Relaxed structures: Ni6CuAl5

In Ni6CuAl5, one Ni atom in 12 (next to 7 Al, 1 Cu and 6 Ni) was replaced by Fe, Ga or Rh. All runs used one cell of 24 atoms, in which the atoms and the lattice relaxed.

Ni6CuAl5 (C2/m), relaxed in r2SCAN:
{"group": "C2/m", "cell": {"a": 7.021, "b": 12.027, "c": 4.005, "beta": 124.77}, "sites": [["Al", "2b", 0, 0.5, 0], ["Al", "4g", 0, 0.1618, 0], ["Al", "4h", 0, 0.3322, 0.5], ["Cu", "2c", 0, 0, 0.5], ["Ni", "4i", 0.2421, 0.5, 0.7421], ["Ni", "8j", 0.2466, 0.3313, 0.2467]]}

Ni6CuAl5 (C2/m), relaxed in PBEsol:
{"group": "C2/m", "cell": {"a": 7.031, "b": 11.994, "c": 3.994, "beta": 124.6}, "sites": [["Al", "2b", 0, 0.5, 0], ["Al", "4g", 0, 0.161, 0], ["Al", "4h", 0, 0.3319, 0.5], ["Cu", "2c", 0, 0, 0.5], ["Ni", "4i", 0.2411, 0.5, 0.7411], ["Ni", "8j", 0.2463, 0.3313, 0.2463]]}

Ni6CuAl5 (C2/m), relaxed in r2SCAN+rVV10:
{"group": "C2/m", "cell": {"a": 7.004, "b": 11.998, "c": 3.995, "beta": 124.77}, "sites": [["Al", "2b", 0, 0.5, 0], ["Al", "4g", 0, 0.1619, 0], ["Al", "4h", 0, 0.3322, 0.5], ["Cu", "2c", 0, 0, 0.5], ["Ni", "4i", 0.2424, 0.5, 0.7424], ["Ni", "8j", 0.2467, 0.3314, 0.2468]]}

Ni6CuAl5 (C2/m), relaxed in HSE06:
{"group": "C2/m", "cell": {"a": 7.03, "b": 12.051, "c": 4.012, "beta": 124.79}, "sites": [["Al", "2b", 0, 0.5, 0], ["Al", "4g", 0, 0.1602, 0], ["Al", "4h", 0, 0.3321, 0.5], ["Cu", "2c", 0, 0, 0.5], ["Ni", "4i", 0.2381, 0.5, 0.7382], ["Ni", "8j", 0.2446, 0.3296, 0.2448]]}

Fe substituting for Ni (next to 7 Al, 1 Cu and 6 Ni) in Ni6CuAl5 (C2/m), 1 in 12, relaxed in r2SCAN:
24
Lattice="-1.9982 -2.901 -5.9933 1.9913 2.8998 -5.9904 3.9878 -5.7997 0.0018" pbc="T T T"
Ni 1.988 -4.331 -9.975
Ni 1.991 -1.469 -9.978
Al -0.004 -0.008 -10.038
Al 1.975 -5.792 -8.002
Ni 3.984 -4.386 -8.005
Ni -0.015 -1.44 -8.014
Al 2.003 0.001 -8.004
Al 1.987 -2.903 -7.94
Ni 1.997 -7.211 -5.956
Ni 1.991 -4.379 -5.987
Cu -0.008 -2.898 -5.987
Cu 3.989 -2.893 -6.009
Ni 1.986 -1.414 -5.992
Al -0.005 -0.011 -5.997
Ni 1.992 1.389 -5.983
Al 1.991 -5.798 -3.971
Ni 3.983 -4.363 -4.009
Al 1.99 -2.881 -4.032
Ni -0.005 -1.434 -3.97
Al 1.991 -0.014 -3.968
Ni 2 -4.317 -2.028
Fe 1.993 -1.451 -1.998
Al 0.001 -0.006 -1.937
Al 1.997 -2.901 -0.012

Fe substituting for Ni (next to 7 Al, 1 Cu and 6 Ni) in Ni6CuAl5 (C2/m), 1 in 12, relaxed in PBEsol:
24
Lattice="-1.994 -2.9123 -5.9781 1.9824 2.91 -5.9732 3.975 -5.8213 0.0028" pbc="T T T"
Ni 1.98 -1.478 -9.951
Al -0.008 -0.01 -10.019
Ni 1.982 -4.345 -9.95
Al 1.965 -5.813 -7.984
Ni 3.968 -4.406 -7.983
Ni -0.017 -1.446 -7.99
Al 1.994 0.002 -7.986
Al 1.978 -2.916 -7.909
Ni 1.981 -4.398 -5.968
Cu -0.01 -2.909 -5.97
Cu 3.974 -2.904 -5.993
Ni 1.978 -1.415 -5.976
Al -0.008 -0.01 -5.981
Ni 1.984 1.388 -5.963
Ni 1.988 -7.234 -5.942
Al 1.984 -5.819 -3.957
Ni 3.969 -4.38 -3.996
Al 1.984 -2.89 -4.029
Ni -0.009 -1.438 -3.961
Al 1.982 -0.017 -3.951
Ni 1.992 -4.333 -2.025
Fe 1.985 -1.457 -1.992
Al -0.001 -0.006 -1.921
Al 1.992 -2.913 -0.013

Fe substituting for Ni (next to 7 Al, 1 Cu and 6 Ni) in Ni6CuAl5 (C2/m), 1 in 12, relaxed in r2SCAN+rVV10:
24
Lattice="-1.9943 -2.8934 -5.9796 1.986 2.8923 -5.9763 3.9787 -5.7846 0.0022" pbc="T T T"
Ni 1.983 -4.321 -9.952
Ni 1.985 -1.464 -9.956
Al -0.005 -0.008 -10.014
Al 1.97 -5.777 -7.983
Ni 3.974 -4.374 -7.985
Ni -0.015 -1.437 -7.994
Al 1.997 0.001 -7.985
Al 1.982 -2.896 -7.922
Ni 1.986 -4.366 -5.973
Cu -0.008 -2.89 -5.973
Cu 3.979 -2.885 -5.995
Ni 1.981 -1.412 -5.978
Al -0.006 -0.01 -5.983
Ni 1.987 1.388 -5.969
Ni 1.991 -7.194 -5.943
Al 1.986 -5.783 -3.963
Ni 3.973 -4.351 -4
Al 1.986 -2.874 -4.022
Ni -0.005 -1.431 -3.962
Al 1.986 -0.014 -3.959
Ni 1.995 -4.307 -2.021
Fe 1.988 -1.447 -1.993
Al 0 -0.005 -1.933
Al 1.993 -2.894 -0.011

Fe substituting for Ni (next to 7 Al, 1 Cu and 6 Ni) in Ni6CuAl5 (C2/m), 1 in 12, relaxed in HSE06:
24
Lattice="-1.9566 -2.9732 -5.9209 1.9902 2.9768 -5.9339 3.945 -5.9487 -0.0094" pbc="T T T"
Al 0.028 -0.014 -9.965
Ni 2.006 -4.419 -9.863
Ni 2.009 -1.524 -9.856
Ni 3.972 -4.548 -7.952
Al 1.99 -5.926 -7.934
Ni -0.006 -1.502 -7.943
Al 2.005 0 -7.939
Al 2.01 -2.977 -7.828
Cu 3.967 -2.96 -5.979
Ni 1.987 -7.349 -5.884
Al 0.017 -5.934 -5.937
Ni 2.008 -4.521 -5.918
Cu 0.011 -2.979 -5.916
Ni 1.984 -1.416 -5.936
Al 0.016 -0.02 -5.939
Ni 1.974 1.389 -5.925
Ni 3.954 -4.491 -3.974
Al 1.981 -2.938 -4.022
Al 1.981 -5.939 -3.9
Ni -0.006 -1.455 -3.918
Al 1.984 -0.021 -3.923
Ni 2.01 -4.35 -2.028
Fe 1.979 -1.49 -1.991
Al 3.937 -5.96 -1.89

Ga substituting for Ni (next to 7 Al, 1 Cu and 6 Ni) in Ni6CuAl5 (C2/m), 1 in 12, relaxed in r2SCAN:
24
Lattice="-2.0506 -2.8817 -6.0698 1.9964 2.9019 -6.0616 4.0519 -5.787 0.0279" pbc="T T T"
Al 1.981 -2.974 -12.017
Al -0.032 0 -10.186
Ni 1.99 -1.477 -10.055
Ni 1.985 -4.334 -9.999
Al 2.081 -5.836 -8.081
Ni 4.012 -4.375 -8.105
Ni -0.038 -1.519 -8.116
Al 1.9 -0.032 -8.109
Al 2.124 -2.823 -7.996
Ni 2.023 -7.198 -6.055
Ni 2.001 -4.429 -6.092
Cu 4.009 -2.866 -6.058
Ni 1.986 -1.361 -6.056
Al -0.023 0.004 -6.069
Ni 2.004 1.434 -6.123
Cu 0.001 -2.863 -5.983
Al 1.992 -2.907 -4.181
Al 1.998 0.054 -4.1
Al 2.007 -5.779 -4.018
Ni 4.018 -4.336 -4.003
Ni -0.029 -1.385 -3.988
Ni 2.014 -4.186 -2.057
Al 3.901 -5.722 -1.958
Ga 2.016 -1.388 -1.917

Ga substituting for Ni (next to 7 Al, 1 Cu and 6 Ni) in Ni6CuAl5 (C2/m), 1 in 12, relaxed in PBEsol:
24
Lattice="-2.0587 -2.882 -6.0676 1.9831 2.9022 -6.0522 4.0479 -5.7883 0.035" pbc="T T T"
Al 1.961 -2.985 -11.999
Al -0.048 -0.002 -10.185
Ni 1.965 -4.336 -9.979
Ni 1.971 -1.485 -10.04
Al 2.067 -5.842 -8.07
Ni 3.991 -4.379 -8.093
Ni -0.051 -1.527 -8.103
Al 1.879 -0.031 -8.105
Al 2.113 -2.823 -7.971
Ni 1.987 -4.438 -6.085
Al -0.033 0.009 -6.063
Ni 1.996 1.434 -6.117
Ni 2.02 -7.201 -6.046
Cu -0.003 -2.865 -5.97
Cu 3.993 -2.864 -6.047
Ni 1.97 -1.351 -6.049
Al 1.982 -2.906 -4.189
Al 1.986 0.056 -4.09
Al 1.998 -5.781 -4.009
Ni 4.004 -4.334 -3.993
Ni -0.037 -1.38 -3.984
Ni 2.004 -4.175 -2.058
Al 3.883 -5.721 -1.944
Ga 2.01 -1.386 -1.905

Ga substituting for Ni (next to 7 Al, 1 Cu and 6 Ni) in Ni6CuAl5 (C2/m), 1 in 12, relaxed in r2SCAN+rVV10:
24
Lattice="-2.0432 -2.875 -6.0534 1.9936 2.8951 -6.0467 4.0416 -5.7733 0.0263" pbc="T T T"
Al 1.979 -2.966 -11.988
Al -0.029 0.001 -10.159
Ni 1.984 -4.324 -9.977
Ni 1.988 -1.472 -10.032
Al 2.077 -5.821 -8.061
Ni 4.005 -4.363 -8.083
Ni -0.035 -1.514 -8.093
Al 1.9 -0.032 -8.089
Al 2.12 -2.817 -7.977
Ni 1.998 -4.415 -6.076
Al -0.021 0.003 -6.053
Ni 2.001 1.431 -6.107
Ni 2.019 -7.181 -6.04
Cu 0.001 -2.857 -5.969
Cu 4.001 -2.859 -6.044
Ni 1.983 -1.361 -6.041
Al 1.989 -2.9 -4.169
Al 1.995 0.053 -4.089
Al 2.003 -5.765 -4.008
Ni 4.01 -4.326 -3.996
Ni -0.027 -1.383 -3.98
Al 3.894 -5.709 -1.954
Ni 2.011 -4.18 -2.05
Ga 2.012 -1.385 -1.913

Ga substituting for Ni (next to 7 Al, 1 Cu and 6 Ni) in Ni6CuAl5 (C2/m), 1 in 12, relaxed in HSE06:
24
Lattice="-2.0835 -2.885 -6.0997 1.972 2.9052 -6.0724 4.0639 -5.7959 0.047" pbc="T T T"
Al 1.939 -2.997 -12.033
Al -0.075 0 -10.242
Ni 1.953 -1.505 -10.054
Ni 1.938 -4.331 -9.978
Ni -0.084 -1.542 -8.167
Al 2.062 -5.856 -8.097
Ni 3.979 -4.4 -8.135
Al 1.847 -0.04 -8.138
Al 2.112 -2.821 -7.98
Ni 1.991 1.431 -6.157
Ni 2.015 -7.204 -6.073
Ni 1.978 -4.479 -6.11
Cu 3.984 -2.868 -6.054
Ni 1.964 -1.324 -6.071
Al -0.048 0.006 -6.084
Cu -0.007 -2.867 -5.991
Al 1.976 -2.914 -4.225
Al 1.98 0.065 -4.12
Al 1.995 -5.789 -4.019
Ni 4.009 -4.345 -3.977
Ni -0.045 -1.368 -3.973
Ni 2.005 -4.143 -2.08
Al 3.869 -5.722 -1.935
Ga 2.006 -1.387 -1.918

Rh substituting for Ni (next to 7 Al, 1 Cu and 6 Ni) in Ni6CuAl5 (C2/m), 1 in 12, relaxed in r2SCAN:
24
Lattice="-2.0096 -2.9209 -6.0218 1.9971 2.9156 -6.0151 4.0067 -5.8366 0.0016" pbc="T T T"
Al -0.004 -0.016 -10.081
Ni 2.007 -4.374 -10.009
Ni 1.997 -1.5 -10.012
Al 2.028 -5.872 -8.04
Ni 3.998 -4.422 -8.046
Al 2.044 -2.907 -7.964
Ni -0.006 -1.492 -8.04
Al 1.961 -0.025 -8.043
Ni 1.998 -7.258 -5.99
Ni 1.995 -4.432 -6.027
Cu 3.998 -2.913 -6.041
Ni 1.999 -1.408 -6.019
Al -0.009 -0.013 -6.024
Al 4.005 -0.035 -5.992
Ni 1.999 1.411 -6.022
Cu -0.002 -2.879 -5.945
Al 1.993 -2.923 -4.1
Al 2 -5.833 -3.99
Ni 3.998 -4.387 -4.026
Ni -0.02 -1.416 -3.971
Al 1.997 0.017 -4.027
Ni 1.997 -4.316 -2.049
Rh 2.001 -1.464 -2.019
Al 3.955 -5.808 -1.943

Rh substituting for Ni (next to 7 Al, 1 Cu and 6 Ni) in Ni6CuAl5 (C2/m), 1 in 12, relaxed in PBEsol:
24
Lattice="-2.0081 -2.9207 -6.015 1.9921 2.9159 -6.0074 4.0001 -5.8365 0.003" pbc="T T T"
Al -0.006 -0.017 -10.077
Ni 2.001 -4.374 -9.995
Ni 1.992 -1.501 -9.999
Al 2.023 -5.872 -8.032
Ni 3.989 -4.425 -8.035
Ni -0.008 -1.497 -8.028
Al 1.955 -0.024 -8.036
Al 2.041 -2.908 -7.945
Ni 1.994 -7.255 -5.981
Ni 1.989 -4.436 -6.02
Cu 3.989 -2.912 -6.034
Ni 1.994 -1.404 -6.012
Al -0.011 -0.013 -6.016
Al 3.997 -0.035 -5.984
Ni 1.996 1.409 -6.016
Cu -0.003 -2.88 -5.937
Al 1.988 -2.921 -4.104
Al 1.996 -5.832 -3.981
Ni 3.989 -4.386 -4.021
Ni -0.021 -1.415 -3.964
Al 1.992 0.017 -4.019
Ni 1.993 -4.309 -2.048
Rh 1.997 -1.463 -2.015
Al 3.945 -5.807 -1.93

Rh substituting for Ni (next to 7 Al, 1 Cu and 6 Ni) in Ni6CuAl5 (C2/m), 1 in 12, relaxed in r2SCAN+rVV10:
24
Lattice="-2.0058 -2.9123 -6.0087 1.992 2.9072 -6.0017 3.9979 -5.8196 0.0021" pbc="T T T"
Al -0.005 -0.016 -10.058
Ni 2.001 -4.363 -9.987
Ni 1.992 -1.494 -9.991
Al 2.023 -5.855 -8.022
Ni 3.988 -4.408 -8.026
Ni -0.007 -1.489 -8.021
Al 1.955 -0.025 -8.025
Al 2.039 -2.899 -7.947
Ni 1.993 -7.239 -5.977
Ni 1.99 -4.418 -6.014
Cu 3.988 -2.904 -6.027
Ni 1.994 -1.406 -6.006
Al -0.009 -0.013 -6.01
Al 3.995 -0.035 -5.978
Ni 1.995 1.41 -6.009
Cu -0.003 -2.87 -5.932
Al 1.988 -2.915 -4.091
Al 1.995 -5.816 -3.981
Ni 3.989 -4.373 -4.018
Ni -0.019 -1.413 -3.963
Al 1.992 0.017 -4.018
Ni 1.993 -4.303 -2.043
Rh 1.997 -1.459 -2.013
Al 3.945 -5.79 -1.939

Rh substituting for Ni (next to 7 Al, 1 Cu and 6 Ni) in Ni6CuAl5 (C2/m), 1 in 12, relaxed in HSE06:
24
Lattice="-2.0234 -2.9509 -6.0084 1.9696 2.9476 -5.989 3.9902 -5.8966 0.0163" pbc="T T T"
Al -0.037 -0.018 -10.07
Ni 1.971 -4.398 -9.954
Ni 1.956 -1.53 -9.96
Al 1.989 -5.93 -8.012
Ni 3.95 -4.506 -8.019
Ni -0.046 -1.516 -8.03
Al 1.927 -0.028 -8.018
Al 2.015 -2.935 -7.906
Ni 1.967 -4.496 -5.998
Cu 3.962 -2.936 -6.021
Ni 1.976 -1.396 -5.986
Al -0.032 -0.021 -6.006
Al 3.97 -0.03 -5.966
Ni 1.965 1.393 -5.995
Ni 1.965 -7.302 -5.944
Cu -0.024 -2.909 -5.925
Al 1.974 -2.943 -4.097
Al 1.981 -5.891 -3.95
Ni 3.967 -4.44 -4.003
Al 1.974 0.016 -3.999
Ni -0.033 -1.423 -3.938
Ni 1.99 -4.318 -2.065
Rh 1.986 -1.476 -2.012
Al 3.921 -5.87 -1.895
